Computed properties of HfZrTaSe6 (P312)

The starting structure is that of HfSe2 (P-3m1), with 1/3 of the Hf replaced by Ta and 1/3 of the Hf replaced by Zr in one ordered arrangement.

Method
Structure relaxed by PBE+D3(BJ) in the program VASP.

Computing times, on virtual CPUs of a shared server
Method | k-points | One run
PBE+D3(BJ) (VASP) | 6×6×6 | 3.6 min on 1 CPU
One run is the wall time to compute the 9-atom cell from scratch, at fixed geometry with those k-points, plus any analysis of its bands, orbitals and charges, which differs between methods.

The density of states is a broadened average over interpolated bands, and can be 20% or more from the value at the Fermi level itself.

Structure
data_HfZrTaSe6
_symmetry_space_group_name_H-M 'P312'
_symmetry_Int_Tables_number 149
_cell_length_a 6.266
_cell_length_b 6.266
_cell_length_c 6.07
_cell_angle_alpha 90
_cell_angle_beta 90
_cell_angle_gamma 120
loop_
_atom_site_label
_atom_site_fract_x
_atom_site_fract_y
_atom_site_fract_z
Se1 0.0095 0.3399 0.268
Zr1 0.6667 0.3333 0
Hf1 0 0 0
Ta1 0.3333 0.6667 0

Properties
Property | PBE+D3(BJ)
Formation energy (eV/atom) | −1.135
Volume per atom (Å³) | 22.93
Density of states at E_F (states/eV per atom) | 0.37

It has no band gap in PBE+D3(BJ).